Relaxed structures: IrPtAu2

Films of IrPtAu2 with (11-20) faces were cut to different thicknesses. Each has the bulk's composition, and bare surfaces. The in-plane lattice was held at the bulk's, and all atoms relaxed.

The (11-20) surface of IrPtAu2 (P-6m2), 4.1 Å film, relaxed in LDA:
12
Lattice="9.4869 0 0 0 4.7535 0 0 0 15.7523" pbc="T T F"
Au 2.326 2.545 6.477
Au 7.161 2.545 6.477
Pt 4.743 3.761 6.627
Ir 0 3.807 6.687
Au 2.375 0.169 7.876
Au 7.112 0.169 7.876
Ir 0 1.443 7.876
Pt 4.743 1.422 7.876
Ir 0 3.807 9.065
Pt 4.743 3.761 9.125
Au 2.326 2.545 9.275
Au 7.161 2.545 9.275

The (11-20) surface of IrPtAu2 (P-6m2), 5.5 Å film, relaxed in LDA:
16
Lattice="9.4869 0 0 0 4.7535 0 0 0 17.1284" pbc="T T F"
Au 2.361 2.528 6.511
Au 7.126 2.528 6.511
Pt 4.743 3.818 6.787
Ir 0 3.761 6.984
Ir 0 1.433 7.591
Au 2.37 0.153 7.687
Au 7.117 0.153 7.687
Pt 4.743 1.472 7.657
Au 2.37 2.53 9.441
Au 7.117 2.53 9.441
Ir 0 3.809 9.537
Pt 4.743 3.849 9.471
Ir 0 1.385 10.144
Pt 4.743 1.441 10.341
Au 2.361 0.151 10.617
Au 7.126 0.151 10.617

The (11-20) surface of IrPtAu2 (P-6m2), 6.9 Å film, relaxed in LDA:
20
Lattice="9.4869 0 0 0 4.7535 0 0 0 18.5045" pbc="T T F"
Au 2.346 2.498 6.437
Au 7.141 2.498 6.437
Pt 4.743 3.805 6.705
Ir 0 3.732 6.825
Au 2.377 0.131 7.627
Au 7.11 0.131 7.627
Ir 0 1.476 7.899
Pt 4.743 1.467 7.88
Au 2.329 2.485 9.252
Au 7.158 2.485 9.252
Pt 4.743 3.87 9.252
Ir 0 4.053 9.252
Ir 0 1.476 10.606
Pt 4.743 1.467 10.624
Au 2.377 0.131 10.877
Au 7.11 0.131 10.877
Ir 0 3.732 11.68
Pt 4.743 3.805 11.8
Au 2.346 2.498 12.067
Au 7.141 2.498 12.067

The (11-20) surface of IrPtAu2 (P-6m2), 8.3 Å film, relaxed in LDA:
24
Lattice="9.4869 0 0 0 4.7535 0 0 0 19.8807" pbc="T T F"
Au 2.344 2.531 6.409
Au 7.143 2.531 6.409
Pt 4.743 3.818 6.73
Ir 0 3.768 6.854
Au 2.369 0.155 7.554
Au 7.118 0.155 7.554
Pt 4.743 1.49 7.907
Ir 0 1.432 7.96
Au 2.367 2.439 9.256
Au 7.12 2.439 9.256
Ir 0 3.849 9.314
Pt 4.743 3.917 9.309
Au 2.367 0.062 10.624
Au 7.12 0.062 10.624
Ir 0 1.472 10.567
Pt 4.743 1.54 10.572
Ir 0 3.809 11.921
Pt 4.743 3.866 11.973
Au 2.369 2.531 12.327
Au 7.118 2.531 12.327
Ir 0 1.392 13.027
Pt 4.743 1.441 13.151
Au 2.344 0.154 13.472
Au 7.143 0.154 13.472
